Computed properties of Na12AsP3O16 (Pm)

Na12AsP3O16 was modelled from Li3PO4 (Pnma) by replacing Li by Na, then replacing 25% of the P by As in an ordered pattern.

We optimised the atoms and lattice with plane-wave r2SCAN in our DFT code, keeping the symmetry. We then ran the hybrid HSE06@PBE (GPAW) on the result.

Computing times, on virtual CPUs of a shared Intel Xeon (Granite Rapids) server
Method | k-points | One run
r2SCAN (our DFT code) | 2×4×4 | 4.1 min on 2 CPUs
r2SCAN (VASP) | 2×4×4 | not given
r2SCAN+D3(BJ)-ATM (our DFT code) | 2×4×4 | 1.7 min on 2 CPUs
HSE06@PBE (GPAW) | 1×2×2 | not given
One run is the wall time to compute the 32-atom cell from scratch, at fixed geometry with those k-points, plus any analysis of its bands, orbitals and charges, which differs between methods.

The formation energy's elemental references include orthorhombic P.

data_Na12AsP3O16
_symmetry_space_group_name_H-M 'Pm'
_symmetry_Int_Tables_number 6
_cell_length_a 5.466
_cell_length_b 6.881
_cell_length_c 11.885
_cell_angle_alpha 90
_cell_angle_beta 90.01
_cell_angle_gamma 90
loop_
_atom_site_label
_atom_site_fract_x
_atom_site_fract_y
_atom_site_fract_z
Na1 0.2829 0.2508 0.1563
Na2 0.7821 0.2634 0.3355
Na3 0.716 0.2525 0.8396
Na4 0.2148 0.2492 0.6661
Na5 0.22 0.5 0.4335
Na6 0.724 0 0.0719
Na7 0.7773 0 0.5759
Na8 0.2764 0.5 0.9258
O1 0.4228 0.5 0.5974
O2 0.1968 0.2027 0.3412
O3 0.9245 0 0.9067
O4 0.6059 0 0.4048
O5 0.6979 0.3154 0.1498
O6 0.8009 0.3154 0.6551
O7 0.3019 0.1849 0.8487
O8 0.2021 0 0.5436
O9 0.2969 0 0.0332
O10 0.7932 0.5 0.4699
O11 0.6969 0.5 0.9649
O12 0.073 0.5 0.0883
As1 0.297 0 0.4081
P1 0.2073 0 0.9097
P2 0.7058 0.5 0.5939
P3 0.7904 0.5 0.0879

At 0 K, the machine-learned potential MACE-MPA-0+D3(BJ) finds a vibration that is very soft or unstable.

Property | Method and value
Band gap (eV) | r2SCAN gives 4.21, HSE06@PBE gives 5.41
Formation energy (eV/atom) | r2SCAN gives −2.231
Volume per atom (Å³) | r2SCAN gives 13.97
Harmonic-mean electron mass (m_e) | r2SCAN gives 0.534

In r2SCAN the gap is direct; the valence edge is mainly O p; the conduction edge is mainly Na s and O s.